Relaxed structures: BiIn2SbTe6

In BiIn2SbTe6, every Sb atom was replaced by Sc or La. Each began in the structure of BiIn2SbTe6, and the atoms and the lattice relaxed within its symmetry.

BiIn2SbTe6 (Cm), relaxed in BEEF-vdW (VASP):
{"group": "Cm", "cell": {"a": 21.31, "b": 4.388, "c": 7.569, "beta": 97.35}, "sites": [["Bi", "2a", 0.0962, 0.5, 0.1984], ["In", "2a", 0.095, 0, 0.6987], ["In", "2a", 0.4036, 0, 0.8026], ["Sb", "2a", 0.4047, 0.5, 0.305], ["Te", "2a", 0.0012, 0.5, 0.5141], ["Te", "2a", 0.1722, 0.5, 0.8822], ["Te", "2a", 0.1758, 0, 0.3985], ["Te", "2a", 0.3266, 0, 0.1125], ["Te", "2a", 0.3286, 0.5, 0.6079], ["Te", "2a", 0.4962, 0.5, 0.9801]]}

BiIn2ScTe6 (Cm), relaxed in rVV10 (our DFT code):
{"group": "Cm", "cell": {"a": 20.576, "b": 4.331, "c": 7.576, "beta": 98.75}, "sites": [["Bi", "2a", 0.0948, 0.5, 0.1967], ["In", "2a", 0.1059, 0, 0.6951], ["In", "2a", 0.3864, 0, 0.815], ["Sc", "2a", 0.4115, 0.5, 0.2986], ["Te", "2a", 0.179, 0.5, 0.8928], ["Te", "2a", 0.1828, 0, 0.3972], ["Te", "2a", 0.3254, 0, 0.1355], ["Te", "2a", 0.3276, 0.5, 0.5849], ["Te", "2a", 0.4893, 0.5, 0.9872], ["Te", "2a", 0.4974, 0, 0.497]]}

BiIn2ScTe6 (Cm), relaxed in HSE06+D3(BJ) (our DFT code):
{"group": "Cm", "cell": {"a": 19.968, "b": 4.175, "c": 7.261, "beta": 97.96}, "sites": [["Bi", "2a", 0.096, 0.5, 0.1975], ["In", "2a", 0.1023, 0, 0.7018], ["In", "2a", 0.3891, 0, 0.8107], ["Sc", "2a", 0.411, 0.5, 0.2976], ["Te", "2a", 0.1796, 0.5, 0.8905], ["Te", "2a", 0.1817, 0, 0.4004], ["Te", "2a", 0.325, 0, 0.1316], ["Te", "2a", 0.3262, 0.5, 0.5884], ["Te", "2a", 0.4914, 0.5, 0.9775], ["Te", "2a", 0.4977, 0, 0.5039]]}

BiIn2LaTe6 (Cm), unstable to distortion according to a learned potential, relaxed in rVV10 (our DFT code):
{"group": "Cm", "cell": {"a": 21.231, "b": 4.433, "c": 7.742, "beta": 100.79}, "sites": [["Bi", "2a", 0.0927, 0.5, 0.185], ["In", "2a", 0.1152, 0, 0.6828], ["In", "2a", 0.3808, 0, 0.8307], ["La", "2a", 0.4138, 0.5, 0.3068], ["Te", "2a", 0.0117, 0.5, 0.5133], ["Te", "2a", 0.1774, 0.5, 0.8971], ["Te", "2a", 0.1813, 0, 0.3826], ["Te", "2a", 0.3146, 0, 0.1238], ["Te", "2a", 0.3228, 0.5, 0.607], ["Te", "2a", 0.4896, 0.5, 0.971]]}

BiIn2LaTe6 (Cm), unstable to distortion according to a learned potential, relaxed in BEEF-vdW (VASP):
{"group": "Cm", "cell": {"a": 22.23, "b": 4.426, "c": 7.771, "beta": 100.94}, "sites": [["Bi", "2a", 0.0864, 0.5, 0.1812], ["In", "2a", 0.1164, 0, 0.6736], ["In", "2a", 0.3812, 0, 0.8381], ["La", "2a", 0.4171, 0.5, 0.3119], ["Te", "2a", 0.0143, 0.5, 0.5101], ["Te", "2a", 0.1708, 0.5, 0.8951], ["Te", "2a", 0.1738, 0, 0.369], ["Te", "2a", 0.3217, 0, 0.1324], ["Te", "2a", 0.3302, 0.5, 0.612], ["Te", "2a", 0.488, 0.5, 0.9767]]}

BiIn2LaTe6 (Cm), unstable to distortion according to a learned potential, relaxed in HSE06+D3(BJ) (our DFT code):
{"group": "Cm", "cell": {"a": 20.473, "b": 4.271, "c": 7.459, "beta": 99.67}, "sites": [["Bi", "2a", 0.0956, 0.5, 0.1889], ["In", "2a", 0.1089, 0, 0.6891], ["In", "2a", 0.3852, 0, 0.8293], ["La", "2a", 0.4121, 0.5, 0.3], ["Te", "2a", 0.0106, 0.5, 0.5176], ["Te", "2a", 0.1773, 0.5, 0.8918], ["Te", "2a", 0.1811, 0, 0.3895], ["Te", "2a", 0.3129, 0, 0.1183], ["Te", "2a", 0.3235, 0.5, 0.6122], ["Te", "2a", 0.4928, 0.5, 0.9633]]}
